Relaxed structures: HfTiSnS6

One point defect at a time was put into a sheet of HfTiSnS6: S vacancy (site 1 of 2); Ti vacancy; Ti-on-Hf antisite. The perfect cell has 36 atoms. Its lattice was held, and the atoms relaxed.

A sheet of HfTiSnS6, relaxed in PBEsol:
36
Lattice="12.3084 0 0 -6.1542 10.6594 0 0 0 15.9105" pbc="T T F"
S -0.98 1.726 6.513
S 5.174 1.726 6.513
S 2.073 3.618 6.513
S 8.227 3.618 6.513
S -1.092 5.316 6.513
S 5.062 5.316 6.513
S -4.057 7.056 6.513
S 2.097 7.056 6.513
S -1.005 8.947 6.513
S 5.15 8.947 6.513
S -4.169 10.645 6.513
S 1.985 10.645 6.513
Ti 0 0 7.863
Ti 6.154 0 7.863
Ti -3.077 5.33 7.863
Ti 3.077 5.33 7.863
Sn 3.077 1.777 8.007
Sn 9.231 1.777 8.007
Hf 0 3.553 7.997
Hf 6.154 3.553 7.997
Sn 0 7.106 8.007
Sn 6.154 7.106 8.007
Hf -3.077 8.883 7.997
Hf 3.077 8.883 7.997
S 0.951 1.688 9.402
S 7.105 1.688 9.402
S -2.091 3.662 9.402
S 4.064 3.662 9.402
S 1.14 5.309 9.402
S 7.294 5.309 9.402
S -2.126 7.018 9.402
S 4.028 7.018 9.402
S -5.168 8.992 9.402
S 0.987 8.992 9.402
S -1.937 10.639 9.402
S 4.217 10.639 9.402

A neutral S vacancy (site 1 of 2) in a sheet of HfTiSnS6, 36-atom cell, relaxed in PBEsol:
35
Lattice="12.3084 0 0 -6.1542 10.6594 0 0 0 15.9105" pbc="T T F"
S 5.38 1.822 6.401
S -4.026 7.031 6.387
S -0.97 8.93 6.427
S -4.364 10.526 6.421
S 2.004 10.646 6.398
S 8.283 3.635 6.521
S 5.108 8.913 6.502
S -0.946 1.749 6.596
S -1.027 5.184 6.647
S 4.98 5.291 6.598
S 2.198 6.866 6.68
Sn 3.001 1.902 7.642
Ti 6.053 0.028 7.771
Hf -3.045 8.936 7.83
Ti 9.136 5.413 7.853
Sn 6.188 7.146 7.894
Hf 3.015 8.972 7.889
Sn 9.189 1.717 7.972
Hf 6.205 3.536 8.025
Sn 0.052 7.036 8.014
Ti -6.098 10.644 8.023
Hf -0.305 3.435 8.312
Ti 3.375 5.534 8.357
S 4.109 0.13 9.162
S 1.223 5.117 9.35
S -2.125 7.073 9.318
S 0.936 8.996 9.326
S 0.915 1.602 9.448
S 7.089 1.629 9.382
S 7.32 5.393 9.39
S -5.092 8.929 9.379
S 4.121 10.589 9.416
S 4.214 3.682 9.48
S 10.018 3.638 9.56
S 4.139 7.249 9.57

A neutral Ti vacancy in a sheet of HfTiSnS6, 36-atom cell, relaxed in PBEsol:
35
Lattice="12.3084 0 0 -6.1542 10.6594 0 0 0 15.9105" pbc="T T F"
S 2.248 0.035 5.948
S 8.117 6.917 6.315
S 5.351 1.659 6.44
S 2.038 3.791 6.439
S -1.138 5.426 6.389
S -0.822 8.966 6.413
S 5.011 5.215 6.48
S 8.318 3.436 6.648
S 2.217 7.217 6.764
S 2.185 10.553 6.851
S -0.591 1.567 7.133
S 5.405 9.131 7.21
Hf -3.128 8.948 7.406
Sn 2.996 1.714 7.611
Ti 9.192 5.367 7.79
Hf -0.013 3.905 7.914
Ti 6.125 0.02 7.997
Hf 6.139 3.446 7.987
Ti 3.102 5.399 7.952
Sn 6.131 6.855 7.973
Sn -0.029 7.21 8.044
Sn 9.294 1.705 8.378
Hf 3.103 8.953 8.598
S 0.59 1.622 8.843
S 6.898 9.132 8.783
S -2.294 7.146 9.186
S -2.192 10.545 9.152
S 3.921 3.465 9.264
S -2.069 3.814 9.42
S 7.303 5.233 9.404
S 6.941 1.683 9.538
S 1.115 5.372 9.483
S 4.131 6.853 9.59
S 0.815 8.981 9.613
S 10.059 0.031 10.044

A neutral Ti-on-Hf antisite in a sheet of HfTiSnS6, 36-atom cell, relaxed in PBEsol:
36
Lattice="12.3084 0 0 -6.1542 10.6594 0 0 0 15.9105" pbc="T T F"
S 5.174 1.731 6.516
S -0.935 1.823 6.547
S 1.966 3.609 6.547
S 8.229 3.626 6.508
S -1.031 5.228 6.547
S 5.065 5.319 6.528
S 2.103 7.05 6.508
S -4.062 7.057 6.528
S -1.009 8.945 6.516
S 5.151 8.943 6.528
S -4.178 10.643 6.508
S 1.989 10.643 6.516
Ti 12.259 0.048 7.822
Ti -3.011 5.349 7.822
Ti 3.06 5.263 7.822
Ti 6.154 0 7.86
Sn 3.073 1.784 7.974
Sn 9.24 1.776 7.974
Hf 6.178 3.564 8.015
Sn -0.004 7.099 7.974
Hf -3.098 8.898 8.015
Hf 3.074 8.857 8.015
Ti 0 3.553 8.107
Sn 6.154 7.106 8.071
S 7.124 1.685 9.397
S 0.928 1.757 9.358
S -2.02 3.648 9.358
S 4.057 3.659 9.391
S 1.092 5.255 9.358
S 7.324 5.297 9.413
S -2.12 7.014 9.391
S 4.002 6.998 9.413
S -5.172 9.024 9.413
S 0.975 8.977 9.397
S 4.217 10.646 9.391
S -1.944 10.657 9.397
